Relaxed structures: Ti2NbZn

In Ti2NbZn, one Nb atom in 8 was replaced by V or Ta. All runs used one cell of 32 atoms, in which the atoms and the lattice relaxed.

Ti2NbZn (P4/mmm), relaxed in HSE06:
{"group": "P4/mmm", "cell": {"a": 4.06, "c": 3.96}, "sites": [["Nb", "1a", 0, 0, 0], ["Ti", "2e", 0, 0.5, 0.5], ["Zn", "1c", 0.5, 0.5, 0]]}

V substituting for Nb in Ti2NbZn (P4/mmm), 1 in 8, relaxed in r2SCAN:
{"group": "I4/mmm", "cell": {"a": 8.105, "c": 15.696}, "sites": [["Nb", "2b", 0, 0, 0.5], ["Nb", "4c", 0, 0.5, 0], ["Nb", "4d", 0, 0.5, 0.25], ["Nb", "4e", 0, 0, 0.2512], ["Ti", "16n", 0, 0.2463, 0.1235], ["Ti", "16n", 0, 0.251, 0.3756], ["V", "2a", 0, 0, 0], ["Zn", "8f", 0.25, 0.25, 0.25], ["Zn", "8h", 0.2475, 0.2475, 0]]}

V substituting for Nb in Ti2NbZn (P4/mmm), 1 in 8, relaxed in PBEsol:
{"group": "I4/mmm", "cell": {"a": 8.039, "c": 15.512}, "sites": [["Nb", "2b", 0, 0, 0.5], ["Nb", "4c", 0, 0.5, 0], ["Nb", "4d", 0, 0.5, 0.25], ["Nb", "4e", 0, 0, 0.2512], ["Ti", "16n", 0, 0.2464, 0.1235], ["Ti", "16n", 0, 0.251, 0.3756], ["V", "2a", 0, 0, 0], ["Zn", "8f", 0.25, 0.25, 0.25], ["Zn", "8h", 0.2476, 0.2476, 0]]}

V substituting for Nb in Ti2NbZn (P4/mmm), 1 in 8, relaxed in HSE06:
{"group": "I4/mmm", "cell": {"a": 8.108, "c": 15.747}, "sites": [["Nb", "2b", 0, 0, 0.5], ["Nb", "4c", 0, 0.5, 0], ["Nb", "4d", 0, 0.5, 0.25], ["Nb", "4e", 0, 0, 0.2514], ["Ti", "16n", 0, 0.2459, 0.1235], ["Ti", "16n", 0, 0.2513, 0.3756], ["V", "2a", 0, 0, 0], ["Zn", "8f", 0.25, 0.25, 0.25], ["Zn", "8h", 0.2477, 0.2477, 0]]}

Ta substituting for Nb in Ti2NbZn (P4/mmm), 1 in 8, relaxed in r2SCAN:
{"group": "I4/mmm", "cell": {"a": 8.115, "c": 15.801}, "sites": [["Nb", "2b", 0, 0, 0.5], ["Nb", "4c", 0, 0.5, 0], ["Nb", "4d", 0, 0.5, 0.25], ["Nb", "4e", 0, 0, 0.2504], ["Ta", "2a", 0, 0, 0], ["Ti", "16n", 0, 0.2496, 0.1251], ["Ti", "16n", 0, 0.2502, 0.3751], ["Zn", "8f", 0.25, 0.25, 0.25], ["Zn", "8h", 0.2493, 0.2493, 0]]}

Ta substituting for Nb in Ti2NbZn (P4/mmm), 1 in 8, relaxed in PBEsol:
{"group": "I4/mmm", "cell": {"a": 8.047, "c": 15.621}, "sites": [["Nb", "2b", 0, 0, 0.5], ["Nb", "4c", 0, 0.5, 0], ["Nb", "4d", 0, 0.5, 0.25], ["Nb", "4e", 0, 0, 0.2504], ["Ta", "2a", 0, 0, 0], ["Ti", "16n", 0, 0.2498, 0.1251], ["Ti", "16n", 0, 0.2501, 0.3752], ["Zn", "8f", 0.25, 0.25, 0.25], ["Zn", "8h", 0.2494, 0.2494, 0]]}

Ta substituting for Nb in Ti2NbZn (P4/mmm), 1 in 8, relaxed in HSE06:
{"group": "I4/mmm", "cell": {"a": 8.118, "c": 15.858}, "sites": [["Nb", "2b", 0, 0, 0.5], ["Nb", "4c", 0, 0.5, 0], ["Nb", "4d", 0, 0.5, 0.25], ["Nb", "4e", 0, 0, 0.2504], ["Ta", "2a", 0, 0, 0], ["Ti", "16n", 0, 0.2497, 0.1251], ["Ti", "16n", 0, 0.2502, 0.375], ["Zn", "8f", 0.25, 0.25, 0.25], ["Zn", "8h", 0.2495, 0.2495, 0]]}
